Relaxed structures: Hf3ZrC2N2

One point defect at a time was put into Hf3ZrC2N2: C vacancy (next to 6 Hf); Hf vacancy (site 3 of 3). The perfect cell has 32 atoms. Its lattice was held, and the atoms relaxed.

Hf3ZrC2N2 (R3m), relaxed in r2SCAN+SOC:
{"group": "R3m", "cell": {"a": 3.251, "c": 31.921}, "sites": [["C", "3a", 0, 0, 0.3747], ["C", "3a", 0, 0, 0.8762], ["Hf", "3a", 0, 0, 0.0007], ["Hf", "3a", 0, 0, 0.2495], ["Hf", "3a", 0, 0, 0.7492], ["N", "3a", 0, 0, 0.1236], ["N", "3a", 0, 0, 0.6255], ["Zr", "3a", 0, 0, 0.5006]]}

A neutral C vacancy (next to 6 Hf) in Hf3ZrC2N2 (R3m), 32-atom cell, relaxed in r2SCAN:
{"group": "R3m", "cell": {"a": 6.505, "c": 31.934}, "sites": [["C", "3a", 0, 0, 0.6239], ["C", "9b", 0, 0.5, 0.6239], ["C", "9b", 0.1667, 0.3335, 0.4586], ["Hf", "3a", 0, 0, 0.2499], ["Hf", "3a", 0, 0, 0.4987], ["Hf", "3a", 0, 0, 0.7514], ["Hf", "9b", 0.0011, 0.5006, 0.2503], ["Hf", "9b", 0.0077, 0.5038, 0.5002], ["Hf", "9b", 0.1707, 0.3415, 0.0831], ["N", "3a", 0, 0, 0.3774], ["N", "3a", 0, 0, 0.8736], ["N", "9b", 0.1669, 0.3337, 0.2083], ["N", "9b", 0.1669, 0.3339, 0.7093], ["Zr", "3a", 0, 0, 0.9999], ["Zr", "9b", 0.1672, 0.3343, 0.333]]}

A neutral C vacancy (next to 6 Hf) in Hf3ZrC2N2 (R3m), 32-atom cell, relaxed in PBEsol:
{"group": "R3m", "cell": {"a": 6.466, "c": 31.694}, "sites": [["C", "3a", 0, 0, 0.3759], ["C", "9b", 0.0001, 0.5001, 0.8748], ["C", "9b", 0.1667, 0.3334, 0.7093], ["Hf", "3a", 0, 0, 0.2488], ["Hf", "3a", 0, 0, 0.5011], ["Hf", "3a", 0, 0, 0.7502], ["Hf", "9b", 0.0083, 0.5041, 0.2504], ["Hf", "9b", 0.1671, 0.3343, 0.0832], ["Hf", "9b", 0.1707, 0.3413, 0.8329], ["N", "3a", 0, 0, 0.1264], ["N", "3a", 0, 0, 0.6228], ["N", "9b", 0.0008, 0.5004, 0.6241], ["N", "9b", 0.1667, 0.3335, 0.4585], ["Zr", "3a", 0, 0, 0.9999], ["Zr", "9b", 0.0008, 0.5004, 0.0002]]}

A neutral C vacancy (next to 6 Hf) in Hf3ZrC2N2 (R3m), 32-atom cell, relaxed in r2SCAN+SOC:
{"group": "R3m", "cell": {"a": 6.501, "c": 31.921}, "sites": [["C", "3a", 0, 0, 0.3761], ["C", "9b", 0.0002, 0.5001, 0.8747], ["C", "9b", 0.1667, 0.3334, 0.7095], ["Hf", "3a", 0, 0, 0.2486], ["Hf", "3a", 0, 0, 0.5013], ["Hf", "3a", 0, 0, 0.7501], ["Hf", "9b", 0.0081, 0.504, 0.2502], ["Hf", "9b", 0.1672, 0.3344, 0.0831], ["Hf", "9b", 0.1705, 0.3409, 0.8331], ["N", "3a", 0, 0, 0.1264], ["N", "3a", 0, 0, 0.6226], ["N", "9b", 0.0003, 0.5002, 0.1251], ["N", "9b", 0.0006, 0.5003, 0.624], ["Zr", "3a", 0, 0, 0.0001], ["Zr", "9b", 0.0009, 0.5005, 0.0004]]}

A neutral Hf vacancy (site 3 of 3) in Hf3ZrC2N2 (R3m), 32-atom cell, relaxed in r2SCAN:
{"group": "R3m", "cell": {"a": 6.505, "c": 31.934}, "sites": [["C", "3a", 0, 0, 0.1234], ["C", "3a", 0, 0, 0.6258], ["C", "9b", 0.0121, 0.506, 0.1258], ["C", "9b", 0.168, 0.336, 0.9581], ["Hf", "3a", 0, 0, 0.251], ["Hf", "3a", 0, 0, 0.9995], ["Hf", "9b", 0.1668, 0.3335, 0.5843], ["Hf", "9b", 0.167, 0.334, 0.0836], ["Hf", "9b", 0.1701, 0.3401, 0.3352], ["N", "3a", 0, 0, 0.3753], ["N", "3a", 0, 0, 0.8757], ["N", "9b", 0.0006, 0.5003, 0.8769], ["N", "9b", 0.1747, 0.3495, 0.7052], ["Zr", "3a", 0, 0, 0.4998], ["Zr", "9b", 0.0065, 0.5033, 0.4972]]}

A neutral Hf vacancy (site 3 of 3) in Hf3ZrC2N2 (R3m), 32-atom cell, relaxed in PBEsol:
{"group": "R3m", "cell": {"a": 6.466, "c": 31.694}, "sites": [["C", "3a", 0, 0, 0.3743], ["C", "3a", 0, 0, 0.8763], ["C", "9b", 0.0027, 0.5013, 0.3751], ["C", "9b", 0.1719, 0.3437, 0.2076], ["Hf", "3a", 0, 0, 0.0005], ["Hf", "3a", 0, 0, 0.7492], ["Hf", "9b", 0.0001, 0.5001, 0.7492], ["Hf", "9b", 0.0003, 0.5001, 0.2499], ["Hf", "9b", 0.0062, 0.5031, 0.9981], ["N", "3a", 0, 0, 0.1245], ["N", "3a", 0, 0, 0.6246], ["N", "9b", 0.015, 0.5075, 0.6277], ["N", "9b", 0.1669, 0.3338, 0.4567], ["Zr", "3a", 0, 0, 0.5001], ["Zr", "9b", 0.1696, 0.3391, 0.8358]]}

A neutral Hf vacancy (site 3 of 3) in Hf3ZrC2N2 (R3m), 32-atom cell, relaxed in r2SCAN+SOC:
{"group": "R3m", "cell": {"a": 6.501, "c": 31.921}, "sites": [["C", "3a", 0, 0, 0.3742], ["C", "3a", 0, 0, 0.8766], ["C", "9b", 0.0027, 0.5014, 0.3752], ["C", "9b", 0.1727, 0.3454, 0.2075], ["Hf", "3a", 0, 0, 0.0005], ["Hf", "3a", 0, 0, 0.749], ["Hf", "9b", 0.0002, 0.5001, 0.749], ["Hf", "9b", 0.0007, 0.5003, 0.2497], ["Hf", "9b", 0.0068, 0.5034, 0.9981], ["N", "3a", 0, 0, 0.1243], ["N", "3a", 0, 0, 0.6247], ["N", "9b", 0.0161, 0.5081, 0.6282], ["N", "9b", 0.167, 0.334, 0.4564], ["Zr", "3a", 0, 0, 0.5002], ["Zr", "9b", 0.1699, 0.3398, 0.8361]]}
